Relaxed structures: Cu2O

In Cu2O, one Cu atom in 32 was replaced by Mn or Zn. All runs used one cell of 48 atoms, in which the atoms and the lattice relaxed.

Mn substituting for Cu in Cu2O (Pn-3m), 1 in 32, spin-polarized, relaxed in r2SCAN:
{"group": "R-3m", "cell": {"a": 12.088, "c": 14.639}, "sites": [["Cu", "3b", 0, 0, 0.5], ["Cu", "9d", 0, 0.5, 0.5], ["Cu", "9e", 0, 0.5, 0], ["Cu", "18f", 0, 0.2502, 0], ["Cu", "18g", 0, 0.2486, 0.5], ["Cu", "18h", 0.083, 0.166, 0.6672], ["Cu", "18h", 0.0842, 0.1683, 0.1671], ["Mn", "3a", 0, 0, 0], ["O", "6c", 0, 0, 0.1297], ["O", "6c", 0, 0, 0.3742], ["O", "18h", 0.0011, 0.5005, 0.3744], ["O", "18h", 0.0014, 0.5007, 0.1255]]}

Mn substituting for Cu in Cu2O (Pn-3m), 1 in 32, spin-polarized, relaxed in PBEsol:
{"group": "R-3m", "cell": {"a": 12.073, "c": 14.415}, "sites": [["Cu", "3b", 0, 0, 0.5], ["Cu", "9d", 0, 0.5, 0.5], ["Cu", "9e", 0, 0.5, 0], ["Cu", "18f", 0, 0.25, 0], ["Cu", "18g", 0, 0.2487, 0.5], ["Cu", "18h", 0.083, 0.166, 0.6673], ["Cu", "18h", 0.0843, 0.1686, 0.1652], ["Mn", "3a", 0, 0, 0], ["O", "6c", 0, 0, 0.13], ["O", "6c", 0, 0, 0.373], ["O", "18h", 0.0011, 0.5005, 0.1268], ["O", "18h", 0.0011, 0.5006, 0.3733]]}

Zn substituting for Cu in Cu2O (Pn-3m), 1 in 32, relaxed in r2SCAN:
{"group": "R-3m", "cell": {"a": 11.915, "c": 15.077}, "sites": [["Cu", "3b", 0, 0, 0.5], ["Cu", "9d", 0, 0.5, 0.5], ["Cu", "9e", 0, 0.5, 0], ["Cu", "18f", 0, 0.2471, 0], ["Cu", "18g", 0, 0.2474, 0.5], ["Cu", "18h", 0.0833, 0.1665, 0.6673], ["Cu", "18h", 0.0834, 0.1668, 0.1723], ["O", "6c", 0, 0, 0.1275], ["O", "6c", 0, 0, 0.3774], ["O", "18h", 0.0004, 0.5002, 0.6226], ["O", "18h", 0.0025, 0.5013, 0.1218], ["Zn", "3a", 0, 0, 0]]}

Zn substituting for Cu in Cu2O (Pn-3m), 1 in 32, relaxed in PBEsol:
{"group": "R-3m", "cell": {"a": 11.762, "c": 15.211}, "sites": [["Cu", "3b", 0, 0, 0.5], ["Cu", "9d", 0, 0.5, 0.5], ["Cu", "9e", 0, 0.5, 0], ["Cu", "18f", 0, 0.2478, 0], ["Cu", "18g", 0, 0.2475, 0.5], ["Cu", "18h", 0.0831, 0.1663, 0.6678], ["Cu", "18h", 0.0832, 0.1663, 0.1732], ["O", "6c", 0, 0, 0.1263], ["O", "6c", 0, 0, 0.379], ["O", "18h", 0.0005, 0.5002, 0.6209], ["O", "18h", 0.0027, 0.5013, 0.1201], ["Zn", "3a", 0, 0, 0]]}
